Relaxed structures from a DFT study of Cu on W's site in WSe2 (P63/mmc)

They can include metastable forms and reference structures, such as a clean host or a free molecule. Learned potentials proposed many of the starting structures, and made any amorphous part.

A periodic cell (CuSe36W17, charge -1, net moment 2 μB), relaxed in HSE06:
54
Lattice="9.9001 0 0 4.95 8.5737 0 0 0 13.1509" pbc="T T T"
Se 1.772 0.881 1.567
Se 4.943 0.926 1.571
Se 8.114 0.889 1.568
Se 8.301 6.631 1.633
Se 11.508 6.646 1.613
Se 4.947 6.67 1.629
Se 3.266 3.822 1.69
Se 6.646 3.834 1.68
Se 9.911 3.73 1.83
Cu 9.871 1.46 3.091
W 6.652 7.586 3.247
W 3.399 1.872 3.281
W 6.503 1.887 3.267
W 4.951 4.773 3.296
W 9.914 7.64 3.301
W 13.132 7.573 3.26
W 8.268 4.834 3.375
W 11.543 4.853 3.355
Se 1.632 1.01 4.815
Se 8.243 0.977 4.849
Se 3.297 3.807 4.936
Se 6.606 3.803 4.943
Se 4.955 6.713 4.906
Se 4.966 0.942 4.995
Se 8.245 6.749 4.976
Se 11.553 6.731 4.996
Se 9.893 3.99 5.077
Se 3.297 1.913 8.213
Se 6.602 1.913 8.214
Se 9.9 1.912 8.212
Se 4.95 4.773 8.213
Se 8.248 4.772 8.211
Se 11.551 4.771 8.211
Se 6.599 7.632 8.213
Se 9.9 7.629 8.216
Se 13.201 7.631 8.213
W 1.653 0.966 9.868
W 4.954 0.967 9.865
W 8.256 0.966 9.868
W 3.304 3.824 9.865
W 6.606 3.824 9.866
W 9.904 3.824 9.862
W 4.955 6.681 9.865
W 8.253 6.678 9.865
W 11.557 6.678 9.865
Se 3.3 1.915 11.516
Se 6.6 1.914 11.518
Se 9.9 1.915 11.52
Se 4.95 4.771 11.518
Se 8.253 4.768 11.519
Se 11.548 4.768 11.518
Se 6.601 7.627 11.518
Se 9.901 7.627 11.514
Se 13.2 7.627 11.517

A periodic cell (CuSe36W17, charge -2, net moment 3 μB), relaxed in HSE06:
54
Lattice="9.9001 0 0 4.95 8.5737 0 0 0 13.1509" pbc="T T T"
Se 4.98 0.92 1.537
Se 1.801 0.891 1.577
Se 8.15 0.938 1.602
Se 8.304 6.637 1.622
Se 4.952 6.677 1.638
Se 11.524 6.664 1.608
Se 3.242 3.811 1.694
Se 6.617 3.843 1.67
Se 9.891 3.759 1.792
Cu 9.924 1.45 3.119
W 3.441 1.83 3.269
W 6.472 1.905 3.275
W 4.939 4.773 3.292
W 11.509 4.868 3.34
W 6.678 7.58 3.256
W 9.917 7.649 3.294
W 13.142 7.593 3.261
W 8.219 4.832 3.352
Se 1.678 0.98 4.845
Se 8.256 1.017 4.824
Se 3.266 3.792 4.907
Se 6.582 3.823 4.946
Se 4.955 6.711 4.901
Se 4.971 0.932 5.025
Se 9.885 3.963 5.049
Se 8.261 6.727 4.975
Se 11.559 6.737 4.985
Se 3.298 1.914 8.207
Se 6.602 1.914 8.207
Se 9.899 1.913 8.204
Se 4.947 4.773 8.206
Se 8.248 4.771 8.203
Se 11.549 4.771 8.202
Se 6.597 7.631 8.207
Se 9.9 7.63 8.21
Se 13.2 7.633 8.206
W 1.653 0.966 9.862
W 4.954 0.967 9.861
W 8.256 0.967 9.862
W 3.301 3.824 9.861
W 6.604 3.825 9.861
W 9.903 3.825 9.858
W 4.953 6.681 9.861
W 8.252 6.677 9.86
W 11.556 6.678 9.86
Se 3.299 1.914 11.515
Se 6.601 1.915 11.514
Se 9.9 1.916 11.517
Se 4.947 4.771 11.515
Se 8.252 4.768 11.516
Se 11.546 4.768 11.517
Se 6.599 7.627 11.514
Se 9.9 7.626 11.51
Se 13.199 7.629 11.515

A periodic cell (CuSe36W17, charge -3, net moment 2 μB), relaxed in HSE06:
54
Lattice="9.9001 0 0 4.95 8.5737 0 0 0 13.1509" pbc="T T T"
Se 1.801 0.893 1.571
Se 4.976 0.934 1.571
Se 8.135 0.926 1.592
Se 6.599 3.866 1.648
Se 8.312 6.614 1.63
Se 11.509 6.645 1.59
Se 4.956 6.702 1.646
Se 3.259 3.836 1.677
Se 9.9 3.693 1.836
Cu 9.918 1.372 3.111
W 3.417 1.889 3.272
W 6.494 1.954 3.274
W 4.938 4.792 3.292
W 8.209 4.795 3.35
W 11.532 4.867 3.341
W 6.705 7.589 3.256
W 9.924 7.621 3.294
W 13.1 7.58 3.259
Se 1.671 0.987 4.842
Se 8.266 1.017 4.816
Se 3.285 3.815 4.923
Se 4.958 6.734 4.892
Se 4.974 0.944 4.99
Se 6.564 3.844 4.961
Se 9.89 3.923 5.043
Se 8.268 6.703 4.969
Se 11.55 6.726 5.006
Se 3.298 1.915 8.205
Se 6.602 1.915 8.206
Se 9.9 1.915 8.203
Se 4.948 4.776 8.203
Se 8.249 4.772 8.198
Se 11.547 4.772 8.197
Se 6.598 7.632 8.205
Se 9.9 7.631 8.207
Se 13.201 7.635 8.204
W 1.655 0.967 9.862
W 4.955 0.969 9.862
W 8.255 0.968 9.863
W 3.299 3.827 9.861
W 6.604 3.826 9.86
W 9.903 3.827 9.857
W 4.953 6.682 9.861
W 8.251 6.676 9.86
W 11.556 6.677 9.859
Se 3.299 1.917 11.517
Se 6.602 1.917 11.518
Se 9.901 1.917 11.519
Se 4.948 4.773 11.518
Se 8.251 4.768 11.519
Se 11.544 4.77 11.521
Se 6.601 7.629 11.517
Se 9.9 7.627 11.513
Se 13.199 7.631 11.518

A periodic cell (CuSe36W17, charge -4, net moment 1 μB), relaxed in HSE06:
54
Lattice="9.9001 0 0 4.95 8.5737 0 0 0 13.1509" pbc="T T T"
Se 4.974 0.938 1.539
Se 1.763 0.922 1.605
Se 8.155 0.935 1.611
Se 4.961 6.665 1.63
Se 8.289 6.666 1.628
Se 11.524 6.682 1.592
Se 3.258 3.819 1.679
Se 6.619 3.847 1.654
Se 9.897 3.781 1.773
Cu 9.901 1.335 3.174
W 3.435 1.857 3.276
W 6.465 1.916 3.277
W 4.945 4.777 3.288
W 8.248 4.835 3.321
W 11.528 4.88 3.32
W 13.145 7.547 3.269
W 6.652 7.576 3.268
W 9.916 7.663 3.29
Se 1.675 0.976 4.86
Se 8.236 0.991 4.855
Se 3.275 3.806 4.911
Se 6.599 3.836 4.932
Se 4.961 6.686 4.923
Se 4.971 0.944 5.025
Se 9.896 3.91 4.988
Se 8.261 6.718 4.956
Se 11.55 6.734 4.994
Se 3.299 1.917 8.203
Se 6.603 1.913 8.201
Se 9.902 1.919 8.203
Se 4.95 4.775 8.198
Se 8.248 4.773 8.196
Se 11.546 4.773 8.194
Se 6.596 7.628 8.202
Se 9.902 7.632 8.206
Se 13.2 7.636 8.2
W 1.656 0.964 9.86
W 4.956 0.971 9.862
W 8.256 0.97 9.863
W 3.301 3.83 9.861
W 6.602 3.822 9.861
W 9.903 3.832 9.86
W 4.951 6.681 9.862
W 8.25 6.678 9.861
W 11.557 6.675 9.86
Se 3.299 1.918 11.519
Se 6.603 1.915 11.525
Se 9.903 1.919 11.519
Se 4.951 4.774 11.525
Se 8.247 4.771 11.523
Se 11.545 4.773 11.526
Se 6.599 7.63 11.521
Se 9.903 7.63 11.517
Se 13.198 7.634 11.52

A periodic cell (CuSe36W17, charge -3), relaxed in HSE06:
54
Lattice="9.9001 0 0 4.95 8.5737 0 0 0 13.1509" pbc="T T T"
Se 1.837 0.902 1.499
Se 4.981 0.94 1.543
Se 8.103 0.883 1.568
Se 11.495 6.609 1.633
Se 4.966 6.659 1.615
Se 8.306 6.651 1.617
Se 3.28 3.836 1.674
Se 6.66 3.834 1.7
Se 9.877 3.658 1.894
Cu 9.869 1.312 3.039
W 6.668 7.6 3.232
W 13.145 7.567 3.23
W 3.425 1.895 3.256
W 6.455 1.888 3.31
W 4.955 4.777 3.294
W 9.89 7.663 3.292
W 11.566 4.809 3.374
W 8.285 4.877 3.363
Se 1.571 1.048 4.728
Se 8.223 1.034 4.838
Se 3.315 3.813 4.95
Se 6.622 3.833 4.94
Se 4.964 6.722 4.891
Se 4.922 0.941 5.02
Se 8.244 6.764 4.974
Se 11.564 6.751 4.972
Se 9.897 3.966 5.081
Se 3.296 1.917 8.211
Se 6.605 1.912 8.204
Se 9.9 1.917 8.209
Se 4.949 4.777 8.212
Se 8.252 4.776 8.205
Se 11.551 4.772 8.201
Se 6.595 7.635 8.209
Se 9.901 7.632 8.215
Se 13.2 7.635 8.207
W 1.655 0.965 9.868
W 4.955 0.974 9.865
W 8.254 0.964 9.867
W 3.301 3.825 9.866
W 6.608 3.823 9.864
W 9.906 3.83 9.861
W 4.952 6.688 9.868
W 8.248 6.682 9.865
W 11.561 6.678 9.864
Se 3.298 1.915 11.526
Se 6.602 1.915 11.521
Se 9.901 1.919 11.522
Se 4.953 4.772 11.521
Se 8.252 4.771 11.521
Se 11.548 4.771 11.522
Se 6.601 7.633 11.526
Se 9.902 7.631 11.515
Se 13.196 7.633 11.527

A periodic cell (CuSe36W17, charge -1), relaxed in HSE06:
54
Lattice="9.9001 0 0 4.95 8.5737 0 0 0 13.1509" pbc="T T T"
Se 8.056 0.87 1.536
Se 1.814 0.849 1.579
Se 4.935 0.93 1.577
Se 8.335 6.599 1.608
Se 11.49 6.6 1.623
Se 4.955 6.684 1.629
Se 3.268 3.828 1.702
Se 6.624 3.852 1.67
Se 9.888 3.685 1.866
Cu 9.892 1.399 3.033
W 6.722 7.565 3.221
W 13.101 7.581 3.24
W 3.41 1.909 3.312
W 6.483 1.937 3.279
W 4.953 4.784 3.304
W 9.903 7.607 3.301
W 8.214 4.835 3.374
W 11.559 4.822 3.384
Se 8.301 1.052 4.736
Se 1.622 1.043 4.769
Se 4.96 6.76 4.875
Se 4.973 0.926 4.995
Se 3.31 3.829 4.973
Se 6.592 3.825 4.972
Se 8.252 6.737 5.007
Se 11.552 6.726 4.998
Se 9.88 3.965 5.088
Se 3.297 1.914 8.216
Se 6.603 1.914 8.218
Se 9.899 1.913 8.216
Se 4.949 4.776 8.216
Se 8.248 4.772 8.214
Se 11.55 4.771 8.212
Se 6.598 7.633 8.218
Se 9.901 7.631 8.219
Se 13.2 7.634 8.217
W 1.652 0.967 9.872
W 4.954 0.968 9.868
W 8.256 0.967 9.873
W 3.303 3.825 9.867
W 6.604 3.826 9.869
W 9.905 3.824 9.866
W 4.954 6.683 9.869
W 8.253 6.679 9.867
W 11.557 6.679 9.868
Se 3.3 1.917 11.519
Se 6.599 1.916 11.521
Se 9.9 1.917 11.526
Se 4.948 4.772 11.522
Se 8.253 4.768 11.521
Se 11.548 4.769 11.521
Se 6.601 7.627 11.521
Se 9.901 7.628 11.517
Se 13.198 7.628 11.522

A periodic cell (CuSe36W17, charge -1, net moment 4 μB), relaxed in HSE06:
54
Lattice="9.9001 0 0 4.95 8.5737 0 0 0 13.1509" pbc="T T T"
Se 1.697 0.912 1.632
Se 4.957 0.938 1.598
Se 8.223 0.941 1.632
Se 4.956 6.666 1.641
Se 8.273 6.679 1.613
Se 11.535 6.68 1.612
Se 3.264 3.803 1.669
Se 6.618 3.821 1.656
Se 9.885 3.849 1.674
Cu 9.89 1.727 3.218
W 3.356 1.861 3.289
W 6.54 1.889 3.278
W 4.942 4.759 3.287
W 8.253 4.833 3.304
W 11.526 4.833 3.308
W 6.647 7.586 3.279
W 9.906 7.632 3.289
W 13.162 7.585 3.274
Se 1.688 0.927 4.924
Se 8.267 0.972 4.88
Se 3.277 3.8 4.921
Se 6.612 3.812 4.923
Se 4.953 6.678 4.918
Se 4.967 0.94 4.971
Se 9.887 3.908 4.971
Se 8.263 6.702 4.967
Se 11.552 6.71 4.967
Se 3.299 1.908 8.206
Se 6.602 1.908 8.207
Se 9.9 1.909 8.206
Se 4.949 4.766 8.208
Se 8.25 4.766 8.204
Se 11.548 4.766 8.203
Se 6.598 7.624 8.207
Se 9.899 7.624 8.211
Se 13.201 7.626 8.207
W 1.655 0.96 9.859
W 4.954 0.963 9.859
W 8.256 0.961 9.86
W 3.302 3.817 9.858
W 6.605 3.818 9.859
W 9.904 3.82 9.858
W 4.954 6.676 9.86
W 8.252 6.673 9.859
W 11.557 6.673 9.858
Se 3.298 1.908 11.512
Se 6.601 1.908 11.512
Se 9.901 1.91 11.512
Se 4.948 4.764 11.511
Se 8.251 4.764 11.513
Se 11.548 4.765 11.512
Se 6.6 7.624 11.512
Se 9.9 7.623 11.507
Se 13.199 7.625 11.511

A periodic cell (CuSe36W17, charge -2, net moment 1 μB), relaxed in HSE06:
54
Lattice="9.9001 0 0 4.95 8.5737 0 0 0 13.1509" pbc="T T T"
Se 1.79 0.889 1.568
Se 4.952 0.939 1.597
Se 8.117 0.904 1.578
Se 8.31 6.627 1.619
Se 11.506 6.628 1.613
Se 4.957 6.703 1.642
Se 3.283 3.844 1.666
Se 6.626 3.859 1.661
Se 9.894 3.697 1.845
Cu 9.897 1.377 3.106
W 3.379 1.924 3.274
W 6.502 1.939 3.275
W 4.951 4.793 3.292
W 11.552 4.822 3.346
W 6.703 7.59 3.253
W 9.907 7.611 3.295
W 13.112 7.583 3.255
W 8.244 4.825 3.355
Se 1.651 0.988 4.832
Se 8.249 1 4.826
Se 3.311 3.825 4.941
Se 4.96 6.739 4.89
Se 4.952 0.949 4.965
Se 6.59 3.836 4.952
Se 9.89 3.939 5.044
Se 8.263 6.722 4.982
Se 11.55 6.711 4.985
Se 3.298 1.915 8.207
Se 6.601 1.914 8.207
Se 9.899 1.914 8.206
Se 4.949 4.775 8.207
Se 8.25 4.772 8.201
Se 11.548 4.771 8.201
Se 6.598 7.633 8.208
Se 9.9 7.631 8.209
Se 13.199 7.633 8.207
W 1.654 0.968 9.863
W 4.954 0.969 9.861
W 8.255 0.967 9.863
W 3.302 3.826 9.86
W 6.606 3.826 9.86
W 9.904 3.825 9.857
W 4.954 6.684 9.861
W 8.253 6.679 9.86
W 11.557 6.679 9.86
Se 3.299 1.916 11.515
Se 6.6 1.915 11.515
Se 9.9 1.917 11.517
Se 4.949 4.773 11.513
Se 8.253 4.769 11.515
Se 11.546 4.769 11.515
Se 6.601 7.629 11.514
Se 9.901 7.628 11.511
Se 13.198 7.63 11.515

A periodic cell (CuSe36W17, net moment 3 μB), relaxed in HSE06:
54
Lattice="9.9001 0 0 4.95 8.5737 0 0 0 13.1509" pbc="T T T"
Se 1.793 0.87 1.559
Se 4.959 0.925 1.597
Se 8.14 0.902 1.584
Se 8.307 6.623 1.611
Se 11.506 6.62 1.631
Se 4.954 6.688 1.63
Se 3.271 3.832 1.676
Se 6.625 3.839 1.674
Se 9.88 3.715 1.818
Cu 9.897 1.471 3.088
W 3.365 1.89 3.268
W 6.523 1.906 3.279
W 4.945 4.786 3.296
W 6.689 7.592 3.251
W 9.9 7.618 3.299
W 13.133 7.602 3.253
W 8.241 4.835 3.367
W 11.537 4.811 3.366
Se 1.639 0.971 4.824
Se 8.247 0.997 4.858
Se 3.306 3.809 4.947
Se 4.956 6.734 4.898
Se 4.949 0.943 4.965
Se 6.588 3.815 4.955
Se 8.257 6.732 4.996
Se 11.556 6.725 4.978
Se 9.881 3.984 5.071
Se 3.297 1.912 8.216
Se 6.601 1.912 8.216
Se 9.9 1.912 8.215
Se 4.949 4.773 8.215
Se 8.248 4.771 8.213
Se 11.55 4.77 8.212
Se 6.598 7.631 8.217
Se 9.9 7.629 8.217
Se 13.2 7.631 8.216
W 1.654 0.966 9.869
W 4.955 0.967 9.866
W 8.256 0.966 9.868
W 3.304 3.824 9.865
W 6.605 3.824 9.866
W 9.905 3.824 9.862
W 4.954 6.682 9.867
W 8.254 6.679 9.865
W 11.556 6.679 9.865
Se 3.3 1.915 11.516
Se 6.599 1.914 11.516
Se 9.899 1.915 11.518
Se 4.949 4.77 11.516
Se 8.252 4.768 11.516
Se 11.547 4.768 11.516
Se 6.601 7.626 11.516
Se 9.9 7.626 11.513
Se 13.198 7.627 11.517

A periodic cell (CuSe36W17, net moment 1 μB), relaxed in DD-RSH-CAM:
54
Lattice="9.9001 0 0 4.95 8.5737 0 0 0 13.1509" pbc="T T T"
Se 1.777 0.846 1.598
Se 4.961 0.918 1.57
Se 8.187 0.932 1.624
Se 8.304 6.644 1.566
Se 4.946 6.672 1.639
Se 11.525 6.678 1.598
Se 3.236 3.786 1.685
Se 6.616 3.819 1.66
Se 9.884 3.87 1.705
Cu 9.937 1.606 3.172
W 3.404 1.827 3.284
W 6.505 1.89 3.278
W 4.938 4.759 3.292
W 8.193 4.878 3.334
W 11.501 4.869 3.316
W 6.703 7.501 3.265
W 9.901 7.622 3.292
W 13.136 7.574 3.276
Se 1.718 0.908 4.887
Se 8.252 0.98 4.86
Se 3.249 3.776 4.911
Se 6.594 3.804 4.946
Se 4.952 6.694 4.915
Se 4.969 0.924 4.998
Se 9.873 3.966 5.003
Se 8.274 6.711 5.028
Se 11.541 6.71 4.991
Se 3.298 1.905 8.208
Se 6.6 1.905 8.209
Se 9.9 1.905 8.207
Se 4.946 4.763 8.207
Se 8.247 4.762 8.206
Se 11.549 4.762 8.205
Se 6.597 7.622 8.21
Se 9.9 7.623 8.213
Se 13.199 7.623 8.207
W 1.653 0.958 9.864
W 4.954 0.96 9.863
W 8.256 0.958 9.863
W 3.302 3.815 9.862
W 6.603 3.816 9.862
W 9.904 3.816 9.859
W 4.952 6.672 9.861
W 8.252 6.67 9.861
W 11.557 6.67 9.861
Se 3.299 1.906 11.517
Se 6.6 1.906 11.516
Se 9.9 1.907 11.519
Se 4.947 4.762 11.516
Se 8.249 4.76 11.514
Se 11.547 4.761 11.517
Se 6.598 7.618 11.515
Se 9.901 7.619 11.511
Se 13.199 7.62 11.516

A periodic cell (CuSe36W17, charge -1, net moment 2 μB), relaxed in DD-RSH-CAM:
54
Lattice="9.9001 0 0 4.95 8.5737 0 0 0 13.1509" pbc="T T T"
Se 1.744 0.893 1.602
Se 4.957 0.928 1.575
Se 8.165 0.912 1.605
Se 4.951 6.671 1.64
Se 8.289 6.657 1.618
Se 11.519 6.677 1.593
Se 3.256 3.808 1.681
Se 6.626 3.825 1.664
Se 9.904 3.834 1.724
Cu 9.892 1.562 3.184
W 3.398 1.859 3.284
W 6.507 1.892 3.278
W 4.944 4.765 3.294
W 8.247 4.835 3.335
W 11.529 4.874 3.323
W 6.662 7.569 3.272
W 9.918 7.637 3.296
W 13.131 7.561 3.273
Se 1.676 0.957 4.884
Se 8.236 0.965 4.878
Se 3.271 3.797 4.921
Se 6.605 3.807 4.94
Se 4.952 6.692 4.919
Se 4.965 0.937 4.997
Se 9.896 3.938 5.004
Se 8.262 6.715 4.982
Se 11.545 6.721 5.002
Se 3.298 1.911 8.21
Se 6.601 1.911 8.21
Se 9.899 1.912 8.209
Se 4.949 4.769 8.209
Se 8.249 4.769 8.206
Se 11.548 4.768 8.206
Se 6.598 7.629 8.21
Se 9.899 7.628 8.213
Se 13.201 7.63 8.21
W 1.654 0.964 9.866
W 4.954 0.966 9.865
W 8.256 0.964 9.867
W 3.303 3.821 9.864
W 6.605 3.822 9.864
W 9.904 3.823 9.863
W 4.954 6.678 9.864
W 8.252 6.676 9.864
W 11.557 6.676 9.864
Se 3.299 1.912 11.52
Se 6.6 1.911 11.52
Se 9.9 1.913 11.522
Se 4.949 4.768 11.519
Se 8.251 4.767 11.521
Se 11.548 4.767 11.52
Se 6.599 7.626 11.52
Se 9.9 7.625 11.515
Se 13.2 7.626 11.52

A periodic cell (CuSe36W17, charge -4, net moment 1 μB), relaxed in DD-RSH-CAM:
54
Lattice="9.9001 0 0 4.95 8.5737 0 0 0 13.1509" pbc="T T T"
Se 1.716 0.941 1.647
Se 4.972 0.94 1.552
Se 8.198 0.955 1.649
Se 6.606 3.833 1.64
Se 4.959 6.679 1.648
Se 8.273 6.69 1.613
Se 11.54 6.705 1.58
Se 3.268 3.807 1.665
Se 9.896 3.87 1.657
Cu 9.901 1.51 3.276
W 3.424 1.854 3.286
W 6.478 1.909 3.284
W 4.946 4.771 3.286
W 8.243 4.838 3.281
W 11.534 4.881 3.284
W 13.139 7.545 3.29
W 6.658 7.573 3.291
W 9.916 7.648 3.286
Se 1.717 0.94 4.925
Se 8.203 0.956 4.919
Se 3.267 3.807 4.905
Se 6.611 3.833 4.922
Se 9.897 3.849 4.902
Se 4.958 6.674 4.936
Se 4.972 0.94 5.019
Se 8.275 6.687 4.959
Se 11.538 6.701 4.995
Se 3.299 1.913 8.197
Se 6.603 1.909 8.196
Se 9.902 1.917 8.198
Se 4.95 4.771 8.191
Se 8.25 4.768 8.191
Se 11.545 4.768 8.191
Se 6.596 7.623 8.197
Se 9.902 7.629 8.2
Se 13.199 7.632 8.194
W 1.657 0.96 9.857
W 4.954 0.968 9.86
W 8.255 0.967 9.859
W 3.302 3.825 9.859
W 6.602 3.819 9.858
W 9.901 3.83 9.861
W 4.95 6.677 9.859
W 8.251 6.674 9.859
W 11.557 6.673 9.858
Se 3.299 1.914 11.521
Se 6.603 1.911 11.526
Se 9.903 1.914 11.52
Se 4.951 4.771 11.526
Se 8.245 4.768 11.526
Se 11.546 4.769 11.527
Se 6.598 7.627 11.521
Se 9.902 7.628 11.518
Se 13.198 7.632 11.521

A periodic cell (CuSe36W17, charge -3), relaxed in DD-RSH-CAM:
54
Lattice="9.9001 0 0 4.95 8.5737 0 0 0 13.1509" pbc="T T T"
Se 1.82 0.899 1.525
Se 4.973 0.943 1.601
Se 8.146 0.92 1.644
Se 3.314 3.855 1.633
Se 8.308 6.631 1.594
Se 11.522 6.623 1.618
Se 6.615 3.835 1.662
Se 4.961 6.744 1.655
Se 9.891 3.718 1.767
Cu 9.848 1.542 3.179
W 3.385 1.942 3.248
W 6.5 1.928 3.318
W 4.955 4.807 3.288
W 8.235 4.832 3.325
W 11.584 4.79 3.316
W 6.737 7.615 3.255
W 9.896 7.596 3.288
W 13.105 7.609 3.277
Se 1.66 0.98 4.814
Se 3.321 3.832 4.938
Se 4.973 6.764 4.892
Se 4.916 0.944 4.963
Se 8.117 0.934 5.005
Se 6.591 3.845 4.952
Se 9.892 3.864 4.985
Se 8.277 6.691 4.983
Se 11.539 6.668 4.97
Se 3.298 1.913 8.201
Se 6.602 1.908 8.195
Se 9.902 1.911 8.2
Se 4.95 4.775 8.204
Se 8.254 4.769 8.194
Se 11.548 4.766 8.19
Se 6.599 7.631 8.199
Se 9.901 7.63 8.204
Se 13.197 7.631 8.194
W 1.658 0.961 9.862
W 4.956 0.971 9.861
W 8.251 0.961 9.858
W 3.3 3.822 9.859
W 6.608 3.817 9.859
W 9.906 3.824 9.857
W 4.954 6.685 9.861
W 8.249 6.676 9.859
W 11.56 6.672 9.857
Se 3.299 1.911 11.525
Se 6.603 1.909 11.522
Se 9.9 1.912 11.518
Se 4.953 4.77 11.515
Se 8.252 4.764 11.519
Se 11.547 4.766 11.521
Se 6.603 7.629 11.523
Se 9.902 7.625 11.512
Se 13.196 7.63 11.522

A periodic cell (CuSe36W17, charge -1), relaxed in DD-RSH-CAM:
54
Lattice="9.9001 0 0 4.95 8.5737 0 0 0 13.1509" pbc="T T T"
Se 8.05 0.862 1.523
Se 1.815 0.844 1.575
Se 4.932 0.933 1.581
Se 8.334 6.61 1.602
Se 11.492 6.61 1.616
Se 4.953 6.684 1.625
Se 3.269 3.825 1.7
Se 6.628 3.848 1.667
Se 9.888 3.729 1.83
Cu 9.891 1.428 3.044
W 6.716 7.556 3.223
W 13.105 7.57 3.245
W 3.398 1.908 3.318
W 6.492 1.932 3.281
W 4.956 4.784 3.305
W 9.902 7.607 3.301
W 8.224 4.843 3.366
W 11.555 4.826 3.377
Se 1.63 1.028 4.795
Se 8.296 1.037 4.751
Se 4.96 6.753 4.885
Se 4.972 0.929 4.995
Se 3.308 3.829 4.974
Se 6.602 3.823 4.971
Se 8.252 6.737 5.011
Se 11.548 6.721 5.004
Se 9.88 3.96 5.081
Se 3.296 1.913 8.213
Se 6.602 1.913 8.215
Se 9.898 1.913 8.213
Se 4.949 4.775 8.213
Se 8.248 4.771 8.211
Se 11.55 4.77 8.209
Se 6.597 7.633 8.215
Se 9.9 7.631 8.216
Se 13.2 7.633 8.213
W 1.652 0.967 9.872
W 4.954 0.968 9.868
W 8.256 0.966 9.874
W 3.304 3.825 9.868
W 6.604 3.825 9.87
W 9.905 3.823 9.866
W 4.954 6.682 9.869
W 8.253 6.678 9.867
W 11.557 6.678 9.868
Se 3.3 1.916 11.523
Se 6.598 1.915 11.525
Se 9.899 1.916 11.53
Se 4.948 4.771 11.525
Se 8.252 4.767 11.525
Se 11.547 4.768 11.525
Se 6.601 7.627 11.524
Se 9.901 7.627 11.52
Se 13.198 7.627 11.526

A periodic cell (CuSe36W17, charge -1, net moment 4 μB), relaxed in DD-RSH-CAM:
54
Lattice="9.9001 0 0 4.95 8.5737 0 0 0 13.1509" pbc="T T T"
Se 1.699 0.917 1.624
Se 4.958 0.938 1.595
Se 8.222 0.941 1.624
Se 4.955 6.67 1.64
Se 8.274 6.678 1.609
Se 11.535 6.678 1.607
Se 3.266 3.804 1.666
Se 6.619 3.819 1.653
Se 9.887 3.855 1.661
Cu 9.887 1.722 3.221
W 3.359 1.861 3.289
W 6.538 1.886 3.279
W 4.943 4.76 3.288
W 8.255 4.832 3.303
W 11.526 4.833 3.307
W 6.652 7.587 3.281
W 9.906 7.631 3.289
W 13.155 7.583 3.275
Se 1.688 0.93 4.929
Se 8.264 0.971 4.891
Se 3.278 3.801 4.924
Se 6.612 3.811 4.927
Se 4.952 6.681 4.921
Se 4.967 0.94 4.974
Se 9.889 3.906 4.976
Se 8.264 6.7 4.972
Se 11.551 6.707 4.971
Se 3.299 1.907 8.202
Se 6.601 1.907 8.203
Se 9.9 1.909 8.202
Se 4.949 4.766 8.204
Se 8.25 4.766 8.2
Se 11.547 4.765 8.199
Se 6.598 7.624 8.204
Se 9.899 7.624 8.207
Se 13.201 7.626 8.203
W 1.655 0.96 9.859
W 4.955 0.963 9.859
W 8.256 0.961 9.86
W 3.302 3.818 9.858
W 6.605 3.818 9.859
W 9.904 3.82 9.858
W 4.954 6.676 9.86
W 8.252 6.673 9.859
W 11.557 6.673 9.858
Se 3.298 1.908 11.516
Se 6.601 1.908 11.516
Se 9.9 1.91 11.516
Se 4.948 4.764 11.514
Se 8.25 4.764 11.517
Se 11.548 4.765 11.516
Se 6.6 7.624 11.516
Se 9.9 7.622 11.511
Se 13.199 7.625 11.516

A periodic cell (CuSe36W17, charge -2, net moment 1 μB), relaxed in DD-RSH-CAM:
54
Lattice="9.9001 0 0 4.95 8.5737 0 0 0 13.1509" pbc="T T T"
Se 1.738 0.907 1.613
Se 4.947 0.94 1.598
Se 8.171 0.921 1.628
Se 8.291 6.665 1.594
Se 11.523 6.661 1.599
Se 3.29 3.83 1.655
Se 6.625 3.835 1.651
Se 9.892 3.834 1.702
Se 4.956 6.702 1.651
Cu 9.9 1.544 3.22
W 3.374 1.911 3.279
W 6.507 1.915 3.282
W 4.956 4.783 3.289
W 8.245 4.848 3.31
W 11.551 4.834 3.305
W 6.704 7.57 3.276
W 9.9 7.611 3.289
W 13.117 7.568 3.278
Se 1.689 0.945 4.894
Se 8.212 0.953 4.889
Se 3.299 3.821 4.928
Se 6.612 3.826 4.936
Se 4.958 6.713 4.912
Se 4.945 0.944 4.97
Se 9.892 3.887 4.955
Se 8.275 6.699 4.989
Se 11.535 6.685 4.983
Se 3.298 1.912 8.203
Se 6.601 1.911 8.203
Se 9.899 1.913 8.202
Se 4.949 4.771 8.202
Se 8.251 4.768 8.198
Se 11.546 4.768 8.197
Se 6.598 7.629 8.204
Se 9.9 7.629 8.207
Se 13.199 7.629 8.202
W 1.654 0.964 9.861
W 4.954 0.967 9.861
W 8.254 0.964 9.861
W 3.301 3.822 9.859
W 6.605 3.822 9.859
W 9.904 3.823 9.859
W 4.953 6.679 9.86
W 8.252 6.676 9.859
W 11.557 6.674 9.859
Se 3.298 1.912 11.518
Se 6.601 1.911 11.518
Se 9.899 1.913 11.519
Se 4.949 4.769 11.516
Se 8.251 4.767 11.519
Se 11.547 4.767 11.519
Se 6.6 7.627 11.517
Se 9.901 7.625 11.513
Se 13.199 7.627 11.517
